Relaxed structures: WB2

Films of WB2 with (10-10) faces were cut to different thicknesses. Each has the bulk's composition, and bare surfaces. The in-plane lattice was held at the bulk's, and all atoms relaxed.

The (10-10) surface of WB2 (P63/mmc), 5.0 Å film, relaxed in r2SCAN (VASP):
12
Lattice="2.9268 0 0 0 7.7261 0 0 0 16.3633" pbc="T T F"
B 1.463 0.393 6.646
B 1.463 3.47 6.646
B 0 4.128 6.584
B 0 7.461 6.584
W 1.463 5.795 6.653
W 0 1.932 7.317
W 0 5.795 9.046
W 1.463 1.932 9.71
B 1.463 4.256 9.717
B 1.463 7.333 9.717
B 0 0.265 9.779
B 0 3.598 9.779

The (10-10) surface of WB2 (P63/mmc), 5.0 Å film, relaxed in PBEsol (VASP):
12
Lattice="2.9128 0 0 0 7.7133 0 0 0 16.3633" pbc="T T F"
W 1.456 5.785 6.507
B 1.456 0.427 6.725
B 1.456 3.43 6.725
B 0 4.122 6.663
B 0 7.448 6.663
W 0 1.928 7.532
W 0 5.785 8.831
B 1.456 4.284 9.639
B 1.456 7.286 9.639
B 0 0.265 9.7
B 0 3.592 9.7
W 1.456 1.928 9.856

The (10-10) surface of WB2 (P63/mmc), 7.6 Å film, relaxed in r2SCAN (VASP):
18
Lattice="2.9268 0 0 0 7.7261 0 0 0 18.8857" pbc="T T F"
B 1.463 0.349 6.72
B 1.463 3.514 6.72
W 1.463 5.795 6.677
B 0 4.182 7.158
B 0 7.407 7.158
W 0 1.932 7.358
W 0 5.795 9.009
B 0 0.345 9.057
B 0 3.518 9.057
B 1.463 4.208 9.829
B 1.463 7.381 9.829
W 1.463 1.932 9.877
W 1.463 5.795 11.528
B 1.463 0.319 11.728
B 1.463 3.544 11.728
W 0 1.932 12.208
B 0 4.212 12.166
B 0 7.377 12.166

The (10-10) surface of WB2 (P63/mmc), 7.6 Å film, relaxed in PBEsol (VASP):
18
Lattice="2.9128 0 0 0 7.7133 0 0 0 18.8857" pbc="T T F"
B 1.456 0.347 6.733
B 1.456 3.509 6.733
W 1.456 5.785 6.697
B 0 4.181 7.199
B 0 7.389 7.199
W 0 1.928 7.366
B 0 0.344 9.047
B 0 3.513 9.047
W 0 5.785 9.022
B 1.456 4.201 9.839
B 1.456 7.369 9.839
W 1.456 1.928 9.864
W 1.456 5.785 11.52
B 1.456 0.324 11.687
B 1.456 3.533 11.687
W 0 1.928 12.189
B 0 4.204 12.153
B 0 7.366 12.153

The (10-10) surface of WB2 (P63/mmc), 10.1 Å film, relaxed in r2SCAN (VASP):
24
Lattice="2.9268 0 0 0 7.7261 0 0 0 21.4082" pbc="T T F"
B 1.463 0.348 6.716
B 1.463 3.515 6.716
W 1.463 5.795 6.696
B 0 4.179 7.161
B 0 7.411 7.161
W 0 1.932 7.325
B 0 0.342 9.046
B 0 3.521 9.046
W 0 5.795 9.015
B 1.463 4.175 9.848
B 1.463 7.414 9.848
W 1.463 1.932 9.867
W 1.463 5.795 11.542
B 1.463 0.312 11.56
B 1.463 3.551 11.56
W 0 1.932 12.393
B 0 4.205 12.362
B 0 7.384 12.362
W 0 5.795 14.083
B 0 0.315 14.247
B 0 3.548 14.247
W 1.463 1.932 14.712
B 1.463 4.211 14.692
B 1.463 7.378 14.692

The (10-10) surface of WB2 (P63/mmc), 10.1 Å film, relaxed in PBEsol (VASP):
24
Lattice="2.9128 0 0 0 7.7133 0 0 0 21.4082" pbc="T T F"
B 1.456 0.347 6.734
B 1.456 3.509 6.734
W 1.456 5.785 6.712
B 0 4.177 7.202
B 0 7.393 7.202
W 0 1.928 7.345
B 0 0.342 9.047
B 0 3.515 9.047
W 0 5.785 9.03
W 1.456 1.928 9.869
B 1.456 4.173 9.855
B 1.456 7.397 9.855
W 1.456 5.785 11.539
B 1.456 0.317 11.554
B 1.456 3.54 11.554
W 0 1.928 12.378
B 0 4.199 12.362
B 0 7.371 12.362
W 0 5.785 14.063
B 0 0.32 14.206
B 0 3.536 14.206
W 1.456 1.928 14.697
B 1.456 4.204 14.674
B 1.456 7.366 14.674
